Relaxed structures: TiH2

In TiH2, one Ti atom in 8 was replaced by V, Nb or Bi. All runs used one cell of 24 atoms, in which the atoms and the lattice relaxed.

V substituting for Ti in TiH2 (Fm-3m), 1 in 8, relaxed in PBE:
{"group": "Fm-3m", "cell": {"a": 8.793}, "sites": [["H", "32f", 0.1216, 0.1216, 0.1216], ["H", "32f", 0.1251, 0.1251, 0.3749], ["Ti", "4b", 0, 0, 0.5], ["Ti", "24d", 0, 0.25, 0.25], ["V", "4a", 0, 0, 0]]}

Nb substituting for Ti in TiH2 (Fm-3m), 1 in 8, relaxed in PBE:
{"group": "Fm-3m", "cell": {"a": 8.884}, "sites": [["H", "32f", 0.125, 0.125, 0.375], ["H", "32f", 0.1268, 0.1268, 0.1268], ["Nb", "4a", 0, 0, 0], ["Ti", "4b", 0, 0, 0.5], ["Ti", "24d", 0, 0.25, 0.25]]}

Bi substituting for Ti in TiH2 (Fm-3m), 1 in 8, relaxed in PBE:
{"group": "Fm-3m", "cell": {"a": 9.116}, "sites": [["Bi", "4a", 0, 0, 0], ["H", "32f", 0.1222, 0.1222, 0.3778], ["H", "32f", 0.1569, 0.1569, 0.1569], ["Ti", "4b", 0, 0, 0.5], ["Ti", "24d", 0, 0.25, 0.25]]}
